Relaxed structures: Rb2TiF5

In Rb2TiF5, every F atom was replaced by H, Cl or Br. Each began in the structure of Rb2TiF5, and the atoms and the lattice relaxed within its symmetry.

Rb2TiF5 (P4/mmm), spin-polarized, relaxed in PBEsol (GPAW):
{"group": "P4/mmm", "cell": {"a": 6.207, "c": 3.965}, "sites": [["F", "1b", 0, 0, 0.5], ["F", "4j", 0.222, 0.222, 0], ["Rb", "2e", 0, 0.5, 0.5], ["Ti", "1a", 0, 0, 0]]}

Rb2TiH5 (P4/mmm), spin-polarized, relaxed in PBEsol (GPAW):
{"group": "P4/mmm", "cell": {"a": 6.38, "c": 3.712}, "sites": [["H", "1b", 0, 0, 0.5], ["H", "4j", 0.2069, 0.2069, 0], ["Rb", "2e", 0, 0.5, 0.5], ["Ti", "1a", 0, 0, 0]]}

Rb2TiCl5 (P4/mmm), spin-polarized, relaxed in PBEsol (GPAW):
{"group": "P4/mmm", "cell": {"a": 7.084, "c": 4.743}, "sites": [["Cl", "1b", 0, 0, 0.5], ["Cl", "4j", 0.2394, 0.2394, 0], ["Rb", "2e", 0, 0.5, 0.5], ["Ti", "1a", 0, 0, 0]]}

Rb2TiBr5 (P4/mmm), spin-polarized, unstable to distortion according to a learned potential, relaxed in PBEsol (GPAW):
{"group": "P4/mmm", "cell": {"a": 7.433, "c": 5.032}, "sites": [["Br", "1b", 0, 0, 0.5], ["Br", "4j", 0.2437, 0.2437, 0], ["Rb", "2e", 0, 0.5, 0.5], ["Ti", "1a", 0, 0, 0]]}
